Relaxed structures: Ti2MoC3

Films of Ti2MoC3 with (001) faces were cut to different thicknesses. Each has the bulk's composition, and bare surfaces. Indices refer to the conventional cell of the ordered crystal (Pnma). On the cubic axes of the simpler crystal in which Ti and Mo aren't told apart, (001) is of the type {110}. The in-plane lattice was held at the bulk's, and all atoms relaxed.

The (001) surface of Ti2MoC3 (Pnma), 4.6 Å film, relaxed in r2SCAN:
12
Lattice="6.1253 0 0 0 4.3303 0 0 0 16.0542" pbc="T T F"
C 2.285 1.083 6.484
C 5.348 1.083 6.49
Ti 5.356 3.248 6.556
Mo 2.285 3.248 6.736
Ti 0.758 1.083 8.033
Ti 3.821 1.083 8.021
C 0.757 3.248 8.032
C 3.82 3.248 8.023
Mo 5.348 3.248 9.319
Ti 2.293 3.248 9.498
C 2.285 1.083 9.564
C 5.347 1.083 9.57

The (001) surface of Ti2MoC3 (Pnma), 4.6 Å film, relaxed in PBEsol:
12
Lattice="6.0779 0 0 0 4.3013 0 0 0 16.0542" pbc="T T F"
C 2.269 1.075 6.481
C 5.308 1.075 6.513
Ti 5.311 3.226 6.566
Mo 2.269 3.226 6.728
Ti 0.751 1.075 8.03
Ti 3.79 1.075 8.025
C 0.751 3.226 8.029
C 3.79 3.226 8.025
Mo 5.308 3.226 9.326
C 2.269 1.075 9.541
Ti 2.272 3.226 9.489
C 5.308 1.075 9.574

The (001) surface of Ti2MoC3 (Pnma), 9.1 Å film, relaxed in r2SCAN:
24
Lattice="6.1253 0 0 0 4.3303 0 0 0 20.61" pbc="T T F"
C 2.297 1.083 6.417
C 5.354 1.083 6.527
Ti 5.348 3.248 6.566
Mo 2.294 3.248 6.694
Ti 0.724 1.083 7.956
Ti 3.845 1.083 7.961
C 0.766 3.248 7.963
C 3.817 3.248 7.966
C 5.357 1.083 9.532
Mo 5.336 3.248 9.481
C 2.298 1.083 9.555
Ti 2.292 3.248 9.581
Ti 3.834 1.083 11.029
Mo 0.789 1.083 11.129
C 0.768 3.248 11.078
C 3.827 3.248 11.055
C 2.308 1.083 12.644
C 5.359 1.083 12.647
Ti 2.28 3.248 12.649
Ti 5.402 3.248 12.654
Mo 3.832 1.083 13.916
Ti 0.777 1.083 14.044
C 0.772 3.248 14.083
C 3.828 3.248 14.193

The (001) surface of Ti2MoC3 (Pnma), 9.1 Å film, relaxed in PBEsol:
24
Lattice="6.0779 0 0 0 4.3013 0 0 0 20.61" pbc="T T F"
C 2.281 1.075 6.429
C 5.312 1.075 6.551
Ti 5.308 3.226 6.593
Mo 2.278 3.226 6.714
Ti 0.725 1.075 7.983
Ti 3.813 1.075 7.991
C 0.759 3.226 7.987
C 3.79 3.226 7.992
C 5.317 1.075 9.537
Mo 5.296 3.226 9.497
C 2.278 1.075 9.551
Ti 2.273 3.226 9.579
Ti 3.805 1.075 11.031
Mo 0.781 1.075 11.113
C 0.761 3.226 11.073
C 3.8 3.226 11.059
C 2.288 1.075 12.618
C 5.319 1.075 12.623
Ti 2.265 3.226 12.619
Ti 5.353 3.226 12.627
Mo 3.8 1.075 13.895
Ti 0.77 1.075 14.017
C 0.766 3.226 14.059
C 3.797 3.226 14.181

The (001) surface of Ti2MoC3 (Pnma), 13.7 Å film, relaxed in r2SCAN:
36
Lattice="6.1253 0 0 0 4.3303 0 0 0 25.1657" pbc="T T F"
C 2.285 1.083 6.398
C 5.352 1.083 6.514
Ti 5.354 3.248 6.553
Mo 2.285 3.248 6.677
Ti 0.718 1.083 7.944
Ti 3.845 1.083 7.935
C 0.76 3.248 7.947
C 3.818 3.248 7.941
C 2.303 1.083 9.538
C 5.352 1.083 9.508
Ti 2.285 3.248 9.547
Mo 5.339 3.248 9.465
Ti 3.831 1.083 11.013
Mo 0.799 1.083 11.135
C 0.771 3.248 11.053
C 3.828 3.248 11.053
C 2.299 1.083 12.586
C 5.362 1.083 12.58
Ti 2.318 3.248 12.581
Ti 5.381 3.248 12.584
Mo 3.861 1.083 14.03
C 0.765 3.248 14.113
C 3.834 3.248 14.113
Ti 0.768 1.083 14.153
C 5.366 1.083 15.628
Ti 5.347 3.248 15.618
C 2.289 1.083 15.658
Mo 2.277 3.248 15.701
Ti 0.782 1.083 17.231
Ti 3.78 1.083 17.222
C 0.755 3.248 17.225
C 3.823 3.248 17.219
Mo 5.347 3.248 18.489
Ti 2.292 3.248 18.612
C 2.289 1.083 18.651
C 5.348 1.083 18.767

The (001) surface of Ti2MoC3 (Pnma), 13.7 Å film, relaxed in PBEsol:
36
Lattice="6.0779 0 0 0 4.3013 0 0 0 25.1657" pbc="T T F"
C 2.269 1.075 6.428
C 5.311 1.075 6.555
Ti 5.315 3.226 6.598
Mo 2.269 3.226 6.714
Ti 0.72 1.075 7.989
Ti 3.813 1.075 7.985
C 0.755 3.226 7.989
C 3.79 3.226 7.984
C 5.311 1.075 9.531
Mo 5.303 3.226 9.5
C 2.284 1.075 9.552
Ti 2.27 3.226 9.564
Ti 3.799 1.075 11.038
Mo 0.782 1.075 11.124
C 0.764 3.226 11.064
C 3.798 3.226 11.069
C 2.279 1.075 12.586
C 5.318 1.075 12.58
Ti 2.293 3.226 12.577
Ti 5.332 3.226 12.588
Mo 3.821 1.075 14.041
Ti 0.76 1.075 14.127
C 0.759 3.226 14.097
C 3.803 3.226 14.102
C 2.272 1.075 15.634
C 5.323 1.075 15.614
Ti 5.308 3.226 15.602
Mo 2.264 3.226 15.666
Ti 0.774 1.075 17.181
Ti 3.759 1.075 17.177
C 0.751 3.226 17.182
C 3.794 3.226 17.177
Mo 5.308 3.226 18.452
C 2.272 1.075 18.611
Ti 2.276 3.226 18.568
C 5.308 1.075 18.738
